Monoclinic Pd2SiGe2 from first principles

Pd2SiGe2 was derived from Sn2SiGe2 (Cm; itself made from Ge by substitution) by replacing Sn by Pd.

Method
PBEsol: plane-wave DFT, gave the structure
HSE06: hybrid DFT, relaxed for itself
PET-OMat-S: machine-learned potential, relaxed for itself
r2SCAN: meta-GGA DFT, relaxed for itself

Computing times, on virtual CPUs of a shared AMD EPYC server
Method | k-points | One run
PBEsol | 7×5×7 | 94 s on 1 CPU
r2SCAN | 7×5×7 | 2.1 min on 1 CPU
HSE06 | 7×5×7 | 97 s on 8 CPUs
PET-OMat-S | n/a | under 1 s on 1 CPU
One run is the wall time to compute the 10-atom cell from scratch, at fixed geometry with those k-points, plus any analysis of its bands, orbitals and charges, which differs between methods.

An atom moved by 1.9 Å as the cell relaxed, so its bonds may not be those that it was built with. The cell's proportions changed by 36% as it relaxed. PBEsol: This metal's shear constants change too much with the k-mesh or smearing to give. HSE06 tends to make a metal's bands too wide and its moments too large, so a GGA is often nearer to measurement. The density of states is a broadened average over interpolated bands, and can be 20% or more from the value at the Fermi level itself.

Structure
Monoclinic, Cm (No. 8), with a = 17.697 Å, b = 3.993 Å, c = 4.912 Å, β = 91.4°
Si 2a (0.9605, 0, 0.829), 2a (0.2930, 0, 0.426)
Ge 2a (0.2200, 0, 0.907), 2a (0.0905, 0, 0.680), 2a (0.6070, 0, 0.382), 2a (0.4776, 0, 0.172)
Pd 2a (0.8078, 0, 0.738), 2a (0.4159, 0, 0.641), 2a (0.8921, 0, 0.248), 2a (0.7357, 0, 0.228)

Stability
At 0 K, PBEsol finds no imaginary vibration at the zone centre, though PET-OMat-S finds a vibration that is very soft or unstable.

Properties
Property | PBEsol | HSE06 | PET-OMat-S | r2SCAN
Formation energy (eV/atom) | −0.246 | −0.266 | −0.218 | −0.175
Volume per atom (Å³) | 17.35 | 17.50 | 18.14 | 17.61
Bulk modulus (GPa) | 112 | n/a | 96 | 109
Density of states at E_F (states/eV per atom) | 0.39 | 0.31 | n/a | 0.38
Highest phonon at Γ (cm⁻¹) | 376 | n/a | 353 | 355

It has no band gap in PBEsol. It has none in HSE06 either.